Relaxed structures: MgHfNi2Bi2

Films of MgHfNi2Bi2 with (110) faces were cut to different thicknesses. Each has the bulk's composition, and bare surfaces. The in-plane lattice was held at the bulk's, and all atoms relaxed.

MgHfNi2Bi2 (I-42d), relaxed in r2SCAN:
{"group": "I-42d", "cell": {"a": 6.198, "c": 12.408}, "sites": [["Bi", "8c", 0, 0, 0.2448], ["Hf", "4b", 0, 0, 0.5], ["Mg", "4a", 0, 0, 0], ["Ni", "8d", 0.2329, 0.75, 0.625]]}

The (110) surface of MgHfNi2Bi2 (I-42d), 4.4 Å film, relaxed in PBEsol:
12
Lattice="7.563 0.0003 0 -2.5321 7.1265 0 0 0 15.3257" pbc="T T F"
Bi 5.007 1.68 6.223
Bi 0.011 5.433 6.381
Ni -0.027 2.577 6.644
Mg 2.449 3.691 6.687
Ni 2.653 6.274 6.889
Hf 4.992 7.07 6.929
Ni 3.919 2.711 8.437
Hf 6.258 3.507 8.397
Mg 3.715 0.128 8.639
Ni -1.293 6.14 8.682
Bi 1.277 1.87 8.944
Bi 3.74 5.243 9.103

The (110) surface of MgHfNi2Bi2 (I-42d), 4.4 Å film, relaxed in r2SCAN:
12
Lattice="7.5962 0.0028 0 -2.5409 7.1586 0 0 0 15.3257" pbc="T T F"
Bi 5.034 1.691 6.201
Bi 0.012 5.449 6.361
Ni -0.025 2.582 6.649
Mg 2.441 3.726 6.742
Ni 2.682 6.308 6.891
Hf 5.016 7.098 6.938
Ni 3.952 2.728 8.435
Hf 6.286 3.519 8.388
Mg 3.712 0.147 8.584
Ni -1.296 6.162 8.677
Bi 1.283 1.87 8.965
Bi 3.763 5.27 9.124

The (110) surface of MgHfNi2Bi2 (I-42d), 6.5 Å film, relaxed in PBEsol:
18
Lattice="7.563 0.0003 0 -2.5321 7.1265 0 0 0 17.5066" pbc="T T F"
Bi -0.056 5.365 6.341
Bi 4.985 1.798 6.384
Mg 2.465 3.613 6.586
Hf 7.506 0.008 6.694
Ni -0.077 2.616 6.725
Ni 2.588 6.306 6.713
Ni -1.25 6.156 8.668
Bi 1.37 1.703 8.753
Ni 3.86 2.68 8.839
Hf -1.189 3.509 8.753
Bi 3.832 5.304 8.753
Mg 1.275 7.108 8.753
Ni 0.025 2.76 10.782
Hf 2.489 3.615 10.813
Ni 2.471 6.14 10.793
Mg 7.499 0.031 10.921
Bi -0.042 5.391 11.123
Bi 5.005 1.82 11.166

The (110) surface of MgHfNi2Bi2 (I-42d), 6.5 Å film, relaxed in r2SCAN:
18
Lattice="7.5962 0.0028 0 -2.5409 7.1586 0 0 0 17.5066" pbc="T T F"
Bi -0.043 5.385 6.32
Bi 5.002 1.816 6.359
Mg 2.479 3.64 6.609
Hf 7.537 0.011 6.683
Ni -0.077 2.627 6.726
Ni 2.613 6.347 6.72
Ni -1.258 6.188 8.656
Bi 1.381 1.708 8.753
Hf -1.193 3.524 8.753
Bi 3.856 5.326 8.753
Mg 1.279 7.145 8.753
Ni 3.872 2.697 8.85
Ni 0.027 2.773 10.781
Hf 2.5 3.634 10.824
Ni 2.477 6.155 10.786
Mg 7.524 0.029 10.897
Bi -0.05 5.417 11.147
Bi 5.036 1.821 11.186

The (110) surface of MgHfNi2Bi2 (I-42d), 8.7 Å film, relaxed in PBEsol:
24
Lattice="7.563 0.0003 0 -2.5321 7.1265 0 0 0 19.6875" pbc="T T F"
Bi 4.981 1.803 6.357
Bi -0.061 5.395 6.373
Mg 2.494 3.632 6.594
Hf 7.494 0.003 6.729
Ni -0.071 2.632 6.723
Ni 2.584 6.314 6.71
Bi 1.372 1.748 8.744
Hf -1.225 3.515 8.691
Ni -1.316 6.177 8.704
Mg 1.257 7.126 8.695
Ni 3.876 2.68 8.818
Bi 3.755 5.3 8.792
Bi 5.153 1.748 10.943
Ni 0.094 2.679 10.869
Bi -0.027 5.3 10.896
Hf 2.556 3.515 10.996
Ni 2.465 6.177 10.983
Mg -2.525 7.125 10.992
Hf 3.712 0.003 12.958
Ni 3.71 2.632 12.964
Ni -1.197 6.314 12.977
Mg -1.288 3.632 13.094
Bi 1.199 1.803 13.33
Bi 3.72 5.395 13.315

The (110) surface of MgHfNi2Bi2 (I-42d), 8.7 Å film, relaxed in r2SCAN:
24
Lattice="7.5962 0.0028 0 -2.5409 7.1586 0 0 0 19.6875" pbc="T T F"
Bi 4.998 1.814 6.325
Bi -0.053 5.418 6.349
Mg 2.51 3.655 6.621
Ni -0.075 2.641 6.714
Ni 2.607 6.347 6.707
Hf 4.984 7.157 6.717
Mg 3.805 0.007 8.68
Bi 1.379 1.75 8.74
Hf -1.233 3.528 8.676
Ni -1.324 6.204 8.696
Ni 3.892 2.696 8.825
Bi 3.774 5.33 8.796
Bi 5.177 1.751 10.948
Ni 0.094 2.694 10.862
Bi -0.024 5.328 10.892
Mg 0.006 0.005 11.007
Hf 2.566 3.53 11.012
Ni 2.474 6.205 10.991
Ni 3.723 2.642 12.973
Ni -1.191 6.346 12.98
Hf 1.186 7.155 12.971
Mg -1.289 3.654 13.066
Bi 3.745 5.419 13.339
Bi 1.199 1.813 13.363
